Relaxed structures: MnO2

Films of MnO2 with (100) faces were cut to different thicknesses. Each has the bulk's composition, and bare surfaces. The in-plane lattice was held at the bulk's, and all atoms relaxed.

MnO2 (Pnma), spin-polarized, not the ground state, relaxed in LDA:
{"group": "Pnma", "cell": {"a": 8.824, "b": 2.807, "c": 4.569}, "sites": [["Mn", "4c", 0.1345, 0.75, 0.5652], ["O", "4c", 0.0183, 0.25, 0.7192], ["O", "4c", 0.2416, 0.25, 0.3978]]}

The (100) surface of MnO2 (Pnma), 4.5 Å film, spin-polarized, not the ground state, relaxed in LDA:
6
Lattice="2.8082 0 0 0 4.49 0 0 0 17.0144" pbc="T T F"
O 2.106 0.987 6.615
Mn 0.702 0.339 7.501
O 2.106 3.674 8.099
O 0.702 1.429 8.916
Mn 2.106 2.584 9.513
O 0.702 3.232 10.399

The (100) surface of MnO2 (Pnma), 9.0 Å film, spin-polarized, not the ground state, relaxed in LDA:
12
Lattice="2.8082 0 0 0 4.49 0 0 0 21.5366" pbc="T T F"
O 2.106 0.728 6.578
Mn 0.702 0.095 7.478
O 2.106 3.46 8.107
O 0.702 1.266 8.853
Mn 2.106 2.318 9.527
O 0.702 3.187 10.377
O 2.106 1.303 11.16
Mn 0.702 2.172 12.01
O 2.106 3.224 12.684
O 0.702 1.03 13.429
Mn 2.106 4.395 14.058
O 0.702 3.762 14.959

The (100) surface of MnO2 (Pnma), 13.6 Å film, spin-polarized, not the ground state, relaxed in LDA:
18
Lattice="2.8082 0 0 0 4.49 0 0 0 26.0587" pbc="T T F"
O 2.106 0.815 6.547
Mn 0.702 0.196 7.457
O 2.106 3.576 8.106
O 0.702 1.385 8.817
Mn 2.106 2.416 9.515
O 0.702 3.273 10.389
O 2.106 1.366 11.108
Mn 0.702 2.228 11.978
O 2.106 3.214 12.712
O 0.702 0.969 13.347
Mn 2.106 4.473 14.081
O 0.702 3.611 14.951
O 2.106 1.028 15.67
Mn 0.702 0.171 16.544
O 2.106 3.63 17.242
O 0.702 1.331 17.953
Mn 2.106 2.441 18.602
O 0.702 3.06 19.512

The (100) surface of MnO2 (Pnma), 18.1 Å film, spin-polarized, not the ground state, relaxed in LDA:
24
Lattice="2.8082 0 0 0 4.49 0 0 0 30.5809" pbc="T T F"
O 2.106 0.728 6.526
Mn 0.702 0.116 7.44
O 2.106 3.5 8.097
O 0.702 1.311 8.795
Mn 2.106 2.335 9.502
O 0.702 3.184 10.385
O 2.106 1.268 11.081
Mn 0.702 2.121 11.961
O 2.106 3.083 12.721
O 0.702 0.837 13.307
Mn 2.106 4.372 14.069
O 0.702 3.524 14.967
O 2.106 0.966 15.614
Mn 0.702 0.118 16.512
O 2.106 3.653 17.274
O 0.702 1.407 17.86
Mn 2.106 2.369 18.62
O 0.702 3.222 19.5
O 2.106 1.306 20.196
Mn 0.702 2.155 21.079
O 2.106 3.179 21.786
O 0.702 0.99 22.484
Mn 2.106 4.374 23.14
O 0.702 3.762 24.055
